Relaxed structures: WPt4Ag3

In WPt4Ag3, every Pt atom was replaced by Ni, Ru or Ir. Each began in the structure of WPt4Ag3, and the atoms and the lattice relaxed within its symmetry.

WPt4Ag3 (I4/mmm), relaxed in TM (VASP):
{"group": "I4/mmm", "cell": {"a": 3.999, "c": 15.698}, "sites": [["Ag", "2b", 0, 0, 0.5], ["Ag", "4e", 0, 0, 0.2524], ["Pt", "8g", 0, 0.5, 0.1172], ["W", "2a", 0, 0, 0]]}

WPt4Ag3 (I4/mmm), relaxed in r2SCAN+rVV10 (our DFT code):
{"group": "I4/mmm", "cell": {"a": 4.012, "c": 15.686}, "sites": [["Ag", "2b", 0, 0, 0.5], ["Ag", "4e", 0, 0, 0.2527], ["Pt", "8g", 0, 0.5, 0.1162], ["W", "2a", 0, 0, 0]]}

WPt4Ag3 (I4/mmm), relaxed in HSE06 (our DFT code):
{"group": "I4/mmm", "cell": {"a": 4.023, "c": 15.787}, "sites": [["Ag", "2b", 0, 0, 0.5], ["Ag", "4e", 0, 0, 0.2531], ["Pt", "8g", 0, 0.5, 0.1146], ["W", "2a", 0, 0, 0]]}

WPt4Ag3 (I4/mmm), relaxed in HSEsol (our DFT code):
{"group": "I4/mmm", "cell": {"a": 3.983, "c": 15.638}, "sites": [["Ag", "2b", 0, 0, 0.5], ["Ag", "4e", 0, 0, 0.253], ["Pt", "8g", 0, 0.5, 0.1155], ["W", "2a", 0, 0, 0]]}

WNi4Ag3 (I4/mmm), relaxed in PBEsol (our DFT code):
{"group": "I4/mmm", "cell": {"a": 3.878, "c": 14.16}, "sites": [["Ag", "2b", 0, 0, 0.5], ["Ag", "4e", 0, 0, 0.2521], ["Ni", "8g", 0, 0.5, 0.1167], ["W", "2a", 0, 0, 0]]}

WNi4Ag3 (I4/mmm), relaxed in r2SCAN+rVV10 (our DFT code):
{"group": "I4/mmm", "cell": {"a": 3.901, "c": 14.08}, "sites": [["Ag", "2b", 0, 0, 0.5], ["Ag", "4e", 0, 0, 0.2516], ["Ni", "8g", 0, 0.5, 0.1163], ["W", "2a", 0, 0, 0]]}

WNi4Ag3 (I4/mmm), relaxed in HSEsol (our DFT code):
{"group": "I4/mmm", "cell": {"a": 3.876, "c": 14.053}, "sites": [["Ag", "2b", 0, 0, 0.5], ["Ag", "4e", 0, 0, 0.2527], ["Ni", "8g", 0, 0.5, 0.115], ["W", "2a", 0, 0, 0]]}

WRu4Ag3 (I4/mmm), unstable to distortion according to a learned potential, relaxed in PBEsol (our DFT code):
{"group": "I4/mmm", "cell": {"a": 3.909, "c": 15.489}, "sites": [["Ag", "2b", 0, 0, 0.5], ["Ag", "4e", 0, 0, 0.2525], ["Ru", "8g", 0, 0.5, 0.1181], ["W", "2a", 0, 0, 0]]}

WRu4Ag3 (I4/mmm), unstable to distortion according to a learned potential, relaxed in r2SCAN+rVV10 (our DFT code):
{"group": "I4/mmm", "cell": {"a": 3.924, "c": 15.519}, "sites": [["Ag", "2b", 0, 0, 0.5], ["Ag", "4e", 0, 0, 0.2528], ["Ru", "8g", 0, 0.5, 0.1175], ["W", "2a", 0, 0, 0]]}

WRu4Ag3 (I4/mmm), unstable to distortion according to a learned potential, relaxed in HSEsol (our DFT code):
{"group": "I4/mmm", "cell": {"a": 3.908, "c": 15.274}, "sites": [["Ag", "2b", 0, 0, 0.5], ["Ag", "4e", 0, 0, 0.2533], ["Ru", "8g", 0, 0.5, 0.1168], ["W", "2a", 0, 0, 0]]}

WIr4Ag3 (I4/mmm), relaxed in PBEsol (our DFT code):
{"group": "I4/mmm", "cell": {"a": 3.951, "c": 15.482}, "sites": [["Ag", "2b", 0, 0, 0.5], ["Ag", "4e", 0, 0, 0.2523], ["Ir", "8g", 0, 0.5, 0.1178], ["W", "2a", 0, 0, 0]]}

WIr4Ag3 (I4/mmm), relaxed in TM (VASP):
{"group": "I4/mmm", "cell": {"a": 3.961, "c": 15.495}, "sites": [["Ag", "2b", 0, 0, 0.5], ["Ag", "4e", 0, 0, 0.252], ["Ir", "8g", 0, 0.5, 0.118], ["W", "2a", 0, 0, 0]]}

WIr4Ag3 (I4/mmm), relaxed in r2SCAN+rVV10 (our DFT code):
{"group": "I4/mmm", "cell": {"a": 3.966, "c": 15.49}, "sites": [["Ag", "2b", 0, 0, 0.5], ["Ag", "4e", 0, 0, 0.2522], ["Ir", "8g", 0, 0.5, 0.1173], ["W", "2a", 0, 0, 0]]}

WIr4Ag3 (I4/mmm), relaxed in HSE06 (our DFT code):
{"group": "I4/mmm", "cell": {"a": 3.996, "c": 15.355}, "sites": [["Ag", "2b", 0, 0, 0.5], ["Ag", "4e", 0, 0, 0.2524], ["Ir", "8g", 0, 0.5, 0.1158], ["W", "2a", 0, 0, 0]]}

WIr4Ag3 (I4/mmm), relaxed in HSEsol (our DFT code):
{"group": "I4/mmm", "cell": {"a": 3.963, "c": 15.212}, "sites": [["Ag", "2b", 0, 0, 0.5], ["Ag", "4e", 0, 0, 0.2523], ["Ir", "8g", 0, 0.5, 0.1166], ["W", "2a", 0, 0, 0]]}

WNi4Ag3 (I4/mmm), held on the lattice of WPt4Ag3, relaxed in r2SCAN (our DFT code):
{"group": "I4/mmm", "cell": {"a": 4.029, "c": 15.761}, "sites": [["Ag", "2b", 0, 0, 0.5], ["Ag", "4e", 0, 0, 0.2654], ["Ni", "8g", 0, 0.5, 0.1054], ["W", "2a", 0, 0, 0]]}

WNi4Ag3 (I4/mmm), held on the lattice of WPt4Ag3, relaxed in PBEsol (our DFT code):
{"group": "I4/mmm", "cell": {"a": 3.989, "c": 15.699}, "sites": [["Ag", "2b", 0, 0, 0.5], ["Ag", "4e", 0, 0, 0.2628], ["Ni", "8g", 0, 0.5, 0.1077], ["W", "2a", 0, 0, 0]]}

WNi4Ag3 (I4/mmm), held on the lattice of WPt4Ag3, relaxed in r2SCAN+rVV10 (our DFT code):
{"group": "I4/mmm", "cell": {"a": 4.012, "c": 15.685}, "sites": [["Ag", "2b", 0, 0, 0.5], ["Ag", "4e", 0, 0, 0.2626], ["Ni", "8g", 0, 0.5, 0.1067], ["W", "2a", 0, 0, 0]]}

WNi4Ag3 (I4/mmm), held on the lattice of WPt4Ag3, relaxed in HSEsol (our DFT code):
{"group": "I4/mmm", "cell": {"a": 3.983, "c": 15.638}, "sites": [["Ag", "2b", 0, 0, 0.5], ["Ag", "4e", 0, 0, 0.2643], ["Ni", "8g", 0, 0.5, 0.1051], ["W", "2a", 0, 0, 0]]}
